Ba3SiSe2S2O (Cm)

This crystal was built from Ba3GeO5 (P-43m) by replacing 80% of the O by S in an ordered pattern, then replacing Ge by Si, then replacing 50% of the S by Se in an ordered pattern.

Structure relaxed by r2SCAN in our DFT code. Also run on that structure: the hybrid HSE06 (VASP). Relaxed separately: PBEsol (our DFT code).

Computing times, on virtual CPUs of a shared AMD EPYC server
Method | k-points | One run
r2SCAN (our DFT code) | 4×4×4 | 94 s on 1 CPU
PBEsol (our DFT code) | 4×4×4 | 58 s on 1 CPU
r2SCAN+D3(BJ)-ATM (our DFT code) | 4×4×4 | 56 s on 1 CPU
DD-r2SCANH (VASP) | 3×3×3 | not given
HSE06 (VASP) | 3×3×3 | not given
HSE06+BSE (VASP) | 4×4×4 | not given
One run is the wall time to compute the 9-atom cell from scratch, at fixed geometry with those k-points, plus any analysis of its bands, orbitals and charges, which differs between methods. One run of DD-r2SCANH (VASP) leaves out the run for its permittivity. The time of a method with +BSE in its name includes its semilocal bands and screening, but not the run whose gap it borrows.

The formation energy's elemental references include the S8 molecule.

The crystal is monoclinic (Cm). Its primitive cell in extended XYZ format, in Å:
9
Lattice="6.498 0.2635 0.2635 0.2665 6.4054 -0.256 0.2665 -0.256 6.4054" pbc="T T T"
Se 3.564 3.215 3.215
Se 1.642 0.978 0.978
O 1.485 4.975 4.975
S 5.667 5.285 1.122
S 5.667 1.122 5.285
Si 0.608 5.943 5.943
Ba 0.284 3.278 3.278
Ba 3.111 0.03 3.767
Ba 3.111 3.767 0.03

Si has 1 O at 1.63, 2 S at 2.12 and 1 Se at 2.29 Å.

Property | Method and value
Band gap (eV) | r2SCAN gives 3.11, HSE06 gives 3.68, PBEsol gives 2.58
Formation energy (eV/atom) | r2SCAN gives −2.123, PBEsol gives −1.895
Volume per atom (Å³) | r2SCAN gives 29.47, PBEsol gives 28.23
Mean static permittivity | r2SCAN gives 12.9, PBEsol gives 12.9
Bulk modulus (GPa) | PBEsol gives 38
Long-wavelength refractive index | r2SCAN gives 2.10, PBEsol gives 2.25

In r2SCAN the gap is nearly direct; the valence edge is mainly Se p. Excitons were added by the Bethe-Salpeter equation (HSE06+BSE, in VASP), on PBEsol bands moved rigidly to the gap of HSE06. The equation's k-mesh and limited bands can put its refractive index 5% off, or 10% near the absorption edge. HSE06's gap is often 1 to 3 eV too narrow in a wide-gap crystal, and about 1 eV in a thin film, which puts the excitons too low by as much, and an index up to 15% too high. In HSE06+BSE, the mean refractive index at 589 nm is 2.48.

At 0 K, r2SCAN finds no imaginary vibration at the zone centre, though the machine-learned potential MACE-MPA-0 finds it unstable, with imaginary vibration in a supercell of 72 atoms (down to 37i cm⁻¹). Its r2SCAN energy of mixing from Ba3SiS4O and Ba3SiSe4O in the R3m structure is −5 meV/atom.